Zr2Ta2SiGe (Imma)

This crystal was built from ZrTaGe (P4/nmm) by replacing 50% of the Ge by Si in an ordered pattern.

The geometry is from r2SCAN (our DFT code, 500 eV cutoff) under symmetry constraints. Values from the hybrid HSE06 (our DFT code), PBEsol (our DFT code) and the machine-learned potential PET-OMat-S follow a separate relaxation.

Computing times, on virtual CPUs of a shared AMD EPYC server
Method | k-points | One run
r2SCAN (our DFT code) | 6×6×6 | 86 s on 1 CPU
PBEsol (our DFT code) | 6×6×6 | 48 s on 1 CPU
r2SCAN+rVV10 (VASP) | 6×6×6 | not given
HSE06 (our DFT code) | 6×6×6 | 60 s on 8 CPUs
HISS (our DFT code) | 6×6×6 | 59 s on 8 CPUs
PET-OMat-S | n/a | under 1 s on 1 CPU
One run is the wall time to compute the 12-atom cell from scratch, at fixed geometry with those k-points, plus any analysis of its bands, orbitals and charges, which differs between methods.

HSE06 tends to make a metal's bands too wide and its moments too large, so a GGA is often nearer to measurement. The density of states is a broadened average over interpolated bands, and can be 20% or more from the value at the Fermi level itself.

Property | Method and value
Formation energy (eV/atom) | r2SCAN gives −0.732, HSE06 gives −0.781, PBEsol gives −0.721, PET-OMat-S gives −0.660
Volume per atom (Å³) | r2SCAN gives 18.41, HSE06 gives 18.32, PBEsol gives 18.01, PET-OMat-S gives 18.57
Bulk modulus (GPa) | HSE06 gives 166, PBEsol gives 166
Density of states within 0.4 eV of E_F (states/eV per atom) | r2SCAN gives 0.42, HSE06 gives 0.33, PBEsol gives 0.48

It has no band gap in r2SCAN, and the states at the Fermi level are mainly Zr d and Ta d. It has none in HSE06 or HISS either.

At 0 K, r2SCAN finds no imaginary vibration at the zone centre, though PET-OMat-S finds almost no stiffness against one strain.

data_Zr2Ta2SiGe
_symmetry_space_group_name_H-M 'Imma'
_symmetry_Int_Tables_number 74
_cell_length_a 5.433
_cell_length_b 5.433
_cell_length_c 14.971
_cell_angle_alpha 90
_cell_angle_beta 90
_cell_angle_gamma 90
loop_
_atom_site_label
_atom_site_fract_x
_atom_site_fract_y
_atom_site_fract_z
Ge1 0 0.25 0.3813
Si1 0 0.75 0.1208
Zr1 0 0.25 0.5701
Zr2 0 0.25 0.0684
Ta1 0.25 0.0017 0.75